Computed properties of Ti2ZrSnS8 (P2/m)

This crystal was derived from Hf2ZrSnS8 (P2; itself made from SnS2 by substitution) by rearranging the Zr and Hf atoms into a pattern of space group P2/m, then replacing Hf by Ti.

Method
The geometry is from r2SCAN+rVV10 (VASP, 450 eV cutoff) under symmetry constraints. Single-point runs followed with G0W0@r2SCAN (VASP). Values from rev-vdW-DF2 (VASP) follow a separate relaxation.

Computing times, on virtual CPUs of a shared Intel Xeon server
Method | k-points | One run
r2SCAN+rVV10 (VASP) | 5×4×5 | 4.6 min on 12 CPUs
rev-vdW-DF2 (VASP) | 5×4×5 | 3 min on 8 CPUs
PBE0 (VASP) | 3×2×3 | 7.8 min on 16 CPUs
HSE06 (VASP) | 3×2×3 | 8.5 min on 16 CPUs
G0W0@r2SCAN (VASP) | 3×2×2 | 43 min on 16 CPUs
evGW0@r2SCAN (VASP) | 3×2×2 | 37 min on 16 CPUs
One run is the wall time to compute the 12-atom cell from scratch, at fixed geometry with those k-points, plus any analysis of its bands, orbitals and charges, which differs between methods.

The G0W0@r2SCAN gap is rough, as its basis and k-mesh aren't fully converged. The formation energy's elemental references include the S8 molecule.

Structure
The crystal is monoclinic (P2/m). Its primitive cell in extended XYZ format, in Å:
12
Lattice="-5.8221 0 -0.0203 0 -7.1043 0 0.0208 0 6.1733" pbc="T T T"
S -4.365 -1.772 1.1
S -1.401 0 2.137
S -4.4 0 4.016
S -1.436 -5.333 5.053
S -4.365 -5.333 1.1
S -1.38 -3.552 2.121
S -4.421 -3.552 4.032
S -1.436 -1.772 5.053
Ti 0.01 -5.348 3.087
Ti 0.01 -1.756 3.087
Sn 0 -3.552 0
Zr 0 0 0

Properties
Method | Band gap (eV) | Formation energy (eV/atom) | Volume per atom (Å³) | Harmonic-mean hole mass (m_e)
r2SCAN+rVV10 | 0.42 | −1.343 | 21.28 | 0.69
G0W0@r2SCAN | 1.08 | n/a | n/a | n/a
rev-vdW-DF2 | 0.00 | −1.228 | 20.94 | n/a

In r2SCAN+rVV10 the gap is indirect; the valence edge is mainly S p. The self-consistent evGW0@r2SCAN in the program VASP gives a band gap of 1.20 eV. PBE0 typically makes a semiconductor's gap 0.5 eV too wide. The hybrid PBE0 in the program VASP disagrees on the band gap, giving 1.61 eV.